Computed properties of SnSbO2I (I4mm)

SnSbO2I was built from PbSbO2I (I4mm) by replacing Pb by Sn.

How was it computed?
Structure relaxed by HSE06 in the program VASP. Relaxed separately: r2SCAN (VASP) and the machine-learned potential SevenNet-0.

Computing times, on virtual CPUs of a shared Intel Xeon server
Method | k-points | One run
HSE06 (VASP) | 4×4×4 | 7.6 min on 4 CPUs
r2SCAN (VASP) | 7×7×7 | 96 s on 1 CPU
revTPSS (VASP) | 7×7×7 | 1.8 min on 1 CPU
mTASK (VASP) | 7×7×7 | 7.9 min on 1 CPU
B3PW91 (VASP) | 4×4×4 | 3.2 min on 4 CPUs
G0W0@PBEsol (VASP) | 4×4×4 | 7.3 min on 16 CPUs
evGW0@r2SCAN (VASP) | 4×4×4 | 10 min on 16 CPUs
SevenNet-0 | n/a | under 1 s on 1 CPU
One run is the wall time to compute the 5-atom cell from scratch, at fixed geometry with those k-points, plus any analysis of its bands, orbitals and charges, which differs between methods. Semilocal runs correct the energies, forces and stresses of HSE06 (VASP) for a coarse k-mesh, and a single run's time leaves them out.

Spin-orbit coupling is left out of the properties listed below, though the crystal holds I and Sb. The formation energy's elemental references include the I2 molecule. The HSE06 k-mesh is coarse, which can put its gap about 0.05 eV off.

Where are the atoms?
The crystal is tetragonal (I4mm). Its primitive cell in extended XYZ format, in Å:
5
Lattice="-3.8683 0 0 0 3.8683 0 1.9341 -1.9341 -6.9884" pbc="T T T"
O -1.934 0 -1.474
O 0 1.934 -1.474
Sb -1.934 1.934 -2.557
I 0 0 -4.594
Sn 0 0 -0.229

Sn has 4 I at 3.79 and 4 O at 2.30 Å; Sb has 4 I at 3.41 and 4 O at 2.22 Å.

What is known of its stability?
At 0 K, PBEsol in the program VASP finds no imaginary vibration at the zone centre, though r2SCAN finds it unstable, with imaginary vibration at the zone centre (down to 26i cm⁻¹).

What does the calculation predict?
Band gap (eV): HSE06 gives 2.02, r2SCAN gives 1.58
Formation energy (eV/atom): HSE06 gives −1.024, r2SCAN gives −1.162, SevenNet-0 gives −1.108
Volume per atom (Å³): HSE06 gives 20.91, r2SCAN gives 21.10, SevenNet-0 gives 22.37
Harmonic-mean electron mass (m_e): r2SCAN gives 0.297
Harmonic-mean hole mass (m_e): r2SCAN gives 0.88
Highest TO phonon at Γ (cm⁻¹): r2SCAN gives 410, SevenNet-0 gives 409

In HSE06 the gap is indirect; the conduction edge is mainly Sb p. The self-consistent evGW0@r2SCAN in the program VASP gives a band gap of 2.10 eV. PBEsol in the program VASP disagrees on the band gap, giving 1.07 eV.